Relaxed structures: GaSF

In GaSF at 6 GPa, every S atom was replaced by O or Se. Each began in the structure of GaSF, and the atoms and the lattice relaxed at 6 GPa within its symmetry.

GaSF (R3m), at 6 GPa, relaxed in vdW-DF-cx (VASP):
{"group": "R3m", "cell": {"a": 3.55, "c": 13.941}, "sites": [["F", "3a", 0, 0, 0.1243], ["Ga", "3a", 0, 0, 0.9971], ["S", "3a", 0, 0, 0.5963]]}

GaSF (R3m), at 6 GPa, relaxed in LDA (SIESTA):
{"group": "R3m", "cell": {"a": 3.534, "c": 13.405}, "sites": [["F", "3a", 0, 0, 0.8711], ["Ga", "3a", 0, 0, 0.0035], ["S", "3a", 0, 0, 0.4077]]}

GaOF (R3m), at 6 GPa, relaxed in HSE06+D3 (VASP):
{"group": "R3m", "cell": {"a": 2.994, "c": 12.193}, "sites": [["F", "3a", 0, 0, 0.1548], ["Ga", "3a", 0, 0, 0.9208], ["O", "3a", 0, 0, 0.6421]]}

GaOF (R3m), at 6 GPa, relaxed in rVV10 (our DFT code):
{"group": "R3m", "cell": {"a": 3.047, "c": 12.095}, "sites": [["F", "3a", 0, 0, 0.1524], ["Ga", "3a", 0, 0, 0.9208], ["O", "3a", 0, 0, 0.6445]]}

GaOF (R3m), at 6 GPa, relaxed in r2SCAN+D3(BJ) (our DFT code):
{"group": "R3m", "cell": {"a": 2.985, "c": 12.072}, "sites": [["F", "3a", 0, 0, 0.846], ["Ga", "3a", 0, 0, 0.0799], ["O", "3a", 0, 0, 0.3564]]}

GaOF (R3m), at 6 GPa, relaxed in LDA (SIESTA):
{"group": "R3m", "cell": {"a": 2.995, "c": 11.596}, "sites": [["F", "3a", 0, 0, 0.8488], ["Ga", "3a", 0, 0, 0.08], ["O", "3a", 0, 0, 0.3535]]}

GaSeF (R3m), at 6 GPa, relaxed in HSE06+D3 (VASP):
{"group": "R3m", "cell": {"a": 3.716, "c": 14.061}, "sites": [["F", "3a", 0, 0, 0.1244], ["Ga", "3a", 0, 0, 0.999], ["Se", "3a", 0, 0, 0.5942]]}

GaSeF (R3m), at 6 GPa, relaxed in rVV10 (our DFT code):
{"group": "R3m", "cell": {"a": 3.796, "c": 13.754}, "sites": [["F", "3a", 0, 0, 0.1289], ["Ga", "3a", 0, 0, 0.9978], ["Se", "3a", 0, 0, 0.591]]}

GaSeF (R3m), at 6 GPa, relaxed in r2SCAN+D3(BJ) (our DFT code):
{"group": "R3m", "cell": {"a": 3.721, "c": 13.927}, "sites": [["F", "3a", 0, 0, 0.8748], ["Ga", "3a", 0, 0, 0.0012], ["Se", "3a", 0, 0, 0.4062]]}

GaSeF (R3m), at 6 GPa, relaxed in vdW-DF-cx (VASP):
{"group": "R3m", "cell": {"a": 3.719, "c": 14.006}, "sites": [["F", "3a", 0, 0, 0.8736], ["Ga", "3a", 0, 0, 0.0008], ["Se", "3a", 0, 0, 0.4079]]}

GaSeF (R3m), at 6 GPa, relaxed in LDA (SIESTA):
{"group": "R3m", "cell": {"a": 3.716, "c": 13.449}, "sites": [["F", "3a", 0, 0, 0.1307], ["Ga", "3a", 0, 0, 0.9983], ["Se", "3a", 0, 0, 0.5887]]}
